Trigonal Mo3Se4Te2 from first principles

Mo3Se4Te2 was modelled from Pt3Se4Te2 (P-3m1; itself made from PtSe2 by substitution) by replacing Pt by Mo.

Structure relaxed by rev-vdW-DF2 in the program VASP.

Computing times, on virtual CPUs of a shared server
Method | k-points | One run
rev-vdW-DF2 (VASP) | 9×9×2 | 2.7 min on 8 CPUs
One run is the wall time to compute the 9-atom cell from scratch, at fixed geometry with those k-points, plus any analysis of its bands, orbitals and charges, which differs between methods.

The cell's proportions changed by 60% as it relaxed. A machine-learned potential finds that this structure, once disturbed, distorts and gains at least 117 meV per atom. The density of states is a broadened average over interpolated bands, and can be 20% or more from the value at the Fermi level itself. The orbitals' densities at the program's own Fermi level add up to more than the rev-vdW-DF2 density of states. Two such values in three are over 10% too low, and some by half. In a related crystal, the density of states at E_F still moved on a denser k-mesh.

The crystal is trigonal (P-3m1). Its primitive cell in POSCAR format:
Mo3Se4Te2
1.0
1.6776 -2.9057 0
1.6776 2.9057 0
0 0 20.3049
Se Te Mo
4 2 3
Direct
0.3333 0.6667 0.4172
0.6667 0.3333 0.2701
0.3333 0.6667 0.7299
0.6667 0.3333 0.5828
0.3333 0.6667 0.0921
0.6667 0.3333 0.908
0 0 0.8109
0 0 0.1891
0 0 0.5

Method | Formation energy (eV/atom) | Volume per atom (Å³) | Density of states at E_F (states/eV per atom)
rev-vdW-DF2 | −0.326 | 21.99 | 0.31

It has no band gap in rev-vdW-DF2, and the states at the Fermi level are mainly Mo d.